Relaxed structures: PtAuCuIn

Films of PtAuCuIn with (100) faces were cut to different thicknesses. Each has the bulk's composition, and bare surfaces. The in-plane lattice was held at the bulk's, and all atoms relaxed.

PtAuCuIn (I-4m2), relaxed in r2SCAN+SOC:
{"group": "I-4m2", "cell": {"a": 4.005, "c": 7.974}, "sites": [["Au", "2b", 0, 0, 0.5], ["Cu", "2c", 0, 0.5, 0.25], ["In", "2d", 0, 0.5, 0.75], ["Pt", "2a", 0, 0, 0]]}

The (100) surface of PtAuCuIn (I-4m2), 4.0 Å film, relaxed in r2SCAN:
8
Lattice="4.0251 0 0 0 7.9267 0 0 0 14.9898" pbc="T T F"
Au 2.013 0.901 6.041
In 0 5.09 6.153
Cu 0 2.274 6.785
Pt 2.013 3.624 7.521
Pt 0 7.587 7.469
Cu 2.013 6.238 8.205
In 2.013 1.127 8.837
Au 0 4.865 8.948

The (100) surface of PtAuCuIn (I-4m2), 4.0 Å film, relaxed in PBEsol:
8
Lattice="3.9794 0 0 0 7.9593 0 0 0 14.9898" pbc="T T F"
Au 1.99 0.906 6.034
In 0 5.109 6.184
Cu 0 2.281 6.809
Pt 0 7.623 7.445
Pt 1.99 3.643 7.544
Cu 1.99 6.261 8.181
In 1.99 1.129 8.806
Au 0 4.886 8.956

The (100) surface of PtAuCuIn (I-4m2), 4.0 Å film, relaxed in r2SCAN+SOC:
8
Lattice="4.0053 0 0 0 7.9737 0 0 0 14.9898" pbc="T T F"
Au 2.003 0.905 6.048
In 0 5.12 6.159
Cu 0 2.288 6.789
Pt 2.003 3.647 7.532
Pt 0 7.634 7.458
Cu 2.003 6.275 8.201
In 2.003 1.133 8.83
Au 0 4.892 8.942

The (100) surface of PtAuCuIn (I-4m2), 6.0 Å film, relaxed in r2SCAN:
12
Lattice="4.0251 0 0 0 7.9267 0 0 0 16.9796" pbc="T T F"
In 0 5.822 6.115
Cu 0 2.123 6.632
Pt 2.013 4.005 6.603
Au 2.013 7.725 6.56
Pt 0 0.106 8.49
In 2.013 1.976 8.49
Au 0 4.15 8.49
Cu 2.013 5.942 8.49
Cu 0 2.123 10.347
Pt 2.013 4.005 10.377
Au 2.013 7.725 10.419
In 0 5.822 10.864

The (100) surface of PtAuCuIn (I-4m2), 6.0 Å film, relaxed in PBEsol:
12
Lattice="3.9794 0 0 0 7.9593 0 0 0 16.9796" pbc="T T F"
In 0 5.881 6.198
Cu 0 2.086 6.639
Pt 1.99 4.021 6.625
Au 1.99 7.816 6.568
Pt 0 0.047 8.49
In 1.99 1.979 8.49
Au 0 4.123 8.49
Cu 1.99 5.979 8.49
Cu 0 2.086 10.341
Pt 1.99 4.021 10.354
Au 1.99 7.816 10.411
In 0 5.881 10.781

The (100) surface of PtAuCuIn (I-4m2), 6.0 Å film, relaxed in r2SCAN+SOC:
12
Lattice="4.0053 0 0 0 7.9737 0 0 0 16.9796" pbc="T T F"
In 0 5.861 6.121
Cu 0 2.139 6.629
Pt 2.003 4.031 6.612
Au 2.003 7.765 6.582
Pt 0 0.112 8.49
In 2.003 1.991 8.49
Au 0 4.165 8.49
Cu 2.003 5.969 8.49
Cu 0 2.139 10.351
Pt 2.003 4.031 10.368
Au 2.003 7.765 10.398
In 0 5.861 10.859

The (100) surface of PtAuCuIn (I-4m2), 8.0 Å film, relaxed in r2SCAN:
16
Lattice="4.0251 0 0 0 7.9267 0 0 0 18.9694" pbc="T T F"
In 0 5.783 6.027
Au 2.013 7.617 6.522
Cu 0 2.18 6.624
Pt 2.013 4.089 6.632
Pt 0 0.03 8.379
In 2.013 1.997 8.401
Au 0 4.063 8.564
Cu 2.013 5.948 8.589
Au 2.013 0.099 10.406
Cu 0 1.985 10.381
Pt 2.013 3.994 10.591
In 0 5.96 10.569
Pt 0 0.126 12.338
Cu 2.013 6.143 12.345
Au 0 3.654 12.447
In 2.013 1.82 12.943

The (100) surface of PtAuCuIn (I-4m2), 8.0 Å film, relaxed in PBEsol:
16
Lattice="3.9794 0 0 0 7.9593 0 0 0 18.9694" pbc="T T F"
In 0 5.864 6.182
Au 1.99 7.809 6.537
Cu 0 2.09 6.639
Pt 1.99 4.065 6.645
Pt 0 7.944 8.429
In 1.99 2.003 8.452
Cu 1.99 5.975 8.518
Au 0 4.047 8.557
Au 1.99 0.068 10.412
Cu 0 1.995 10.452
Pt 1.99 3.964 10.54
In 0 5.982 10.517
Pt 0 0.085 12.324
Cu 1.99 6.07 12.33
Au 0 3.829 12.432
In 1.99 1.885 12.788

The (100) surface of PtAuCuIn (I-4m2), 8.0 Å film, relaxed in r2SCAN+SOC:
16
Lattice="4.0053 0 0 0 7.9737 0 0 0 18.9694" pbc="T T F"
In 0 5.814 6.022
Au 2.003 7.642 6.542
Cu 0 2.211 6.623
Pt 2.003 4.114 6.646
Pt 0 0.041 8.38
In 2.003 2.008 8.401
Au 0 4.084 8.572
Cu 2.003 5.979 8.594
Au 2.003 0.098 10.398
Cu 0 1.992 10.375
Pt 2.003 4.028 10.59
In 0 5.995 10.569
Pt 0 0.127 12.323
Cu 2.003 6.198 12.346
Au 0 3.655 12.427
In 2.003 1.828 12.947

The (100) surface of PtAuCuIn (I-4m2), 9.9 Å film, relaxed in r2SCAN:
20
Lattice="4.0251 0 0 0 7.9267 0 0 0 20.9592" pbc="T T F"
In 0 5.746 5.936
Au 2.013 7.541 6.505
Cu 0 2.244 6.6
Pt 2.013 4.092 6.607
Pt 0 0.055 8.367
In 2.013 1.953 8.353
Au 0 4.102 8.53
Cu 2.013 5.946 8.597
Au 2.013 0.101 10.48
Cu 0 1.977 10.48
Pt 2.013 3.801 10.48
In 0 6.066 10.48
Au 0 4.102 12.429
Cu 2.013 5.946 12.362
Pt 0 0.055 12.592
In 2.013 1.953 12.606
Cu 0 2.244 14.359
Pt 2.013 4.092 14.352
Au 2.013 7.541 14.454
In 0 5.746 15.023

The (100) surface of PtAuCuIn (I-4m2), 9.9 Å film, relaxed in PBEsol:
20
Lattice="3.9794 0 0 0 7.9593 0 0 0 20.9592" pbc="T T F"
In 0 5.839 6.103
Au 1.99 7.731 6.542
Cu 0 2.131 6.642
Pt 1.99 4.067 6.635
Pt 0 0.026 8.433
In 1.99 1.977 8.434
Au 0 4.076 8.53
Cu 1.99 5.976 8.533
Au 1.99 0.049 10.48
Cu 0 1.985 10.48
Pt 1.99 3.898 10.48
In 0 6.038 10.48
Au 0 4.076 12.429
Cu 1.99 5.976 12.426
Pt 0 0.026 12.526
In 1.99 1.977 12.525
Cu 0 2.131 14.317
Pt 1.99 4.067 14.324
Au 1.99 7.731 14.417
In 0 5.839 14.856

The (100) surface of PtAuCuIn (I-4m2), 9.9 Å film, relaxed in r2SCAN+SOC:
20
Lattice="4.0053 0 0 0 7.9737 0 0 0 20.9592" pbc="T T F"
In 0 5.797 5.971
Au 2.003 7.604 6.538
Cu 0 2.24 6.614
Pt 2.003 4.108 6.62
Pt 0 0.063 8.389
In 2.003 1.971 8.38
Au 0 4.11 8.533
Cu 2.003 5.973 8.59
Au 2.003 0.081 10.48
Cu 0 1.991 10.48
Pt 2.003 3.858 10.48
In 0 6.088 10.48
Au 0 4.11 12.427
Cu 2.003 5.973 12.369
Pt 0 0.063 12.57
In 2.003 1.971 12.58
Cu 0 2.24 14.345
Pt 2.003 4.108 14.339
Au 2.003 7.604 14.422
In 0 5.797 14.989
